Relaxed structures: In4Al3GaSe12

One point defect at a time was put into In4Al3GaSe12: In vacancy (site 1 of 4); Ga-on-In antisite (site 2 of 4); In vacancy (site 3 of 4). The perfect cell has 40 atoms. Its lattice was held, and the atoms relaxed.

A neutral In vacancy (site 1 of 4) in In4Al3GaSe12 (R3), 40-atom cell, spin-polarized, relaxed in PBE:
39
Lattice="-3.3786 5.8519 0 3.3786 5.8519 0 3.3786 -1.9506 -24.143" pbc="T T T"
Al 3.379 1.951 -23.664
Se 2.099 0.101 -22.478
Se 2.416 3.984 -22.478
Se 2.242 7.619 -22.478
Al 3.379 5.852 -20.911
Se 0.945 2.092 -19.751
Se 4.718 3.988 -19.751
Se 1.095 5.624 -19.751
In 3.379 1.951 -18.598
Ga 0 3.901 -18.032
Se 2.51 0.117 -16.602
Se 2.225 3.62 -16.602
Se 2.022 7.967 -16.602
In 3.379 5.852 -15.602
Al 3.379 1.951 -14.832
Se 1.153 1.67 -13.584
Se 4.248 4.018 -13.584
Se 1.356 6.016 -13.584
In 0 3.901 -12.532
Al 3.379 5.852 -11.809
Se 2.033 4.064 -10.55
Se -1.158 5.58 -10.55
Se 2.503 7.911 -10.55
In 0 7.803 -9.455
Al 0 3.901 -8.791
Se 1.339 2.143 -7.507
Se 0.854 5.94 -7.507
Se 1.186 9.473 -7.507
In 3.379 5.852 -6.536
Ga 0 7.803 -5.559
Se 2.487 4.078 -4.431
Se -1.396 5.966 -4.431
Se 2.288 7.511 -4.431
In 0 3.901 -3.325
Al 3.379 5.852 -2.637
Se 0.87 2.052 -1.362
Se -2.037 4.073 -1.362
Se 1.167 5.579 -1.362
In 0 7.803 -0.251

A neutral Ga-on-In antisite (site 2 of 4) in In4Al3GaSe12 (R3), 40-atom cell, relaxed in PBE:
40
Lattice="-3.3786 5.8519 0 3.3786 5.8519 0 3.3786 -1.9506 -24.143" pbc="T T T"
Al 3.379 1.951 -23.819
Se 2.031 0.165 -22.577
Se 2.506 4.01 -22.577
Se 2.22 7.529 -22.577
In 0 3.901 -21.5
Al 3.379 5.852 -20.817
Se 0.859 2.047 -19.556
Se 4.722 4.085 -19.556
Se 1.176 5.572 -19.556
In 3.379 1.951 -18.591
Ga 0 3.901 -17.61
Se 2.373 0.173 -16.513
Se 2.342 3.71 -16.513
Se 2.042 7.82 -16.513
Ga 3.379 5.852 -15.407
Al 3.379 1.951 -14.831
Se 1.131 1.644 -13.6
Se 4.237 4.051 -13.6
Se 1.389 6.009 -13.6
In 0 3.901 -12.566
Al 3.379 5.852 -11.795
Se 2.031 4.053 -10.575
Se -1.147 5.584 -10.575
Se 2.495 7.918 -10.575
In 0 7.803 -9.474
Al 0 3.901 -8.825
Se 1.336 2.143 -7.542
Se 0.854 5.937 -7.542
Se 1.188 9.475 -7.542
In 3.379 5.852 -6.579
Ga 0 7.803 -5.614
Se 2.493 4.075 -4.488
Se -1.397 5.973 -4.488
Se 2.283 7.507 -4.488
In 0 3.901 -3.424
Al 3.379 5.852 -2.698
Se 0.868 2.061 -1.45
Se -2.028 4.069 -1.45
Se 1.159 5.573 -1.45
In 0 7.803 -0.411

A neutral In vacancy (site 3 of 4) in In4Al3GaSe12 (R3), 40-atom cell, spin-polarized, relaxed in PBE:
39
Lattice="-3.3786 5.8519 0 3.3786 5.8519 0 3.3786 -1.9506 -24.143" pbc="T T T"
Al 3.379 1.951 -23.82
Se 2.034 0.159 -22.59
Se 2.5 4.011 -22.59
Se 2.224 7.534 -22.59
In 0 3.901 -21.466
Al 3.379 5.852 -20.808
Se 0.852 2.035 -19.534
Se 4.715 4.096 -19.534
Se 1.19 5.572 -19.534
In 3.379 1.951 -18.546
Ga 0 3.901 -17.526
Se 2.489 0.184 -16.444
Se 2.294 3.605 -16.444
Se 1.975 7.915 -16.444
In 3.379 5.852 -15.311
Al 3.379 1.951 -14.519
Se 1.112 1.802 -13.408
Se 4.383 3.988 -13.408
Se 1.262 5.914 -13.408
Al 3.379 5.852 -11.886
Se 2.045 3.998 -10.669
Se -1.106 5.623 -10.669
Se 2.44 7.934 -10.669
In 0 7.803 -9.527
Al 0 3.901 -9.063
Se 1.304 2.169 -7.626
Se 0.848 5.897 -7.626
Se 1.226 9.49 -7.626
In 3.379 5.852 -6.71
Ga 0 7.803 -5.609
Se 2.485 4.091 -4.561
Se -1.406 5.958 -4.561
Se 2.3 7.507 -4.561
In 0 3.901 -3.449
Al 3.379 5.852 -2.735
Se 0.871 2.061 -1.489
Se -2.029 4.067 -1.489
Se 1.158 5.576 -1.489
In 0 7.803 -0.419
